Relaxed structures: Pt3Zn3AlSn

Hydrostatic pressure was applied to Pt3Zn3AlSn. The atoms and the lattice relaxed at each pressure.

Pt3Zn3AlSn (Amm2), at 3 GPa, relaxed in PBE (VASP):
{"group": "Amm2", "cell": {"a": 4.197, "b": 7.264, "c": 8.207}, "sites": [["Al", "2b", 0.5, 0, 0.6287], ["Pt", "2b", 0.5, 0, 0.1188], ["Pt", "4d", 0, 0.1963, 0.6256], ["Sn", "2a", 0, 0, 0.3308], ["Zn", "2a", 0, 0, 0.9156], ["Zn", "4e", 0.5, 0.2358, 0.8774]]}

Pt3Zn3AlSn (Amm2), at 6 GPa, relaxed in PBE (VASP):
{"group": "Amm2", "cell": {"a": 4.172, "b": 7.21, "c": 8.156}, "sites": [["Al", "2b", 0.5, 0, 0.6278], ["Pt", "2b", 0.5, 0, 0.1194], ["Pt", "4d", 0, 0.1974, 0.626], ["Sn", "2a", 0, 0, 0.3325], ["Zn", "2a", 0, 0, 0.915], ["Zn", "4e", 0.5, 0.2355, 0.8766]]}

Pt3Zn3AlSn (Amm2), at 12 GPa, relaxed in PBE (VASP):
{"group": "Amm2", "cell": {"a": 4.127, "b": 7.122, "c": 8.067}, "sites": [["Al", "2b", 0.5, 0, 0.6266], ["Pt", "2b", 0.5, 0, 0.1204], ["Pt", "4d", 0, 0.1991, 0.6264], ["Sn", "2a", 0, 0, 0.3351], ["Zn", "2a", 0, 0, 0.9138], ["Zn", "4e", 0.5, 0.235, 0.8756]]}
